Relaxed structures: InS

Sheets with different numbers of (0001) layers were taken from layered InS, stacked as in the bulk. Each sheet stands free in vacuum, and its atoms and in-plane lattice relaxed.

A sheet of InS (P63/mmc), 4 layers, relaxed in r2SCAN+D3(BJ):
16
Lattice="3.8714 0 0 -1.9357 3.3527 0 0 0 42.3389" pbc="T T F"
S 1.936 1.118 6.415
In 0 2.235 7.585
In 0 2.235 10.375
S 1.936 1.118 11.538
S 0 2.235 14.557
In 1.936 1.118 15.72
In 1.936 1.118 18.506
S 0 2.235 19.668
S 1.936 1.118 22.671
In 0 2.235 23.833
In 0 2.235 26.619
S 1.936 1.118 27.782
S 0 2.235 30.801
In 1.936 1.118 31.964
In 1.936 1.118 34.754
S 0 2.235 35.924
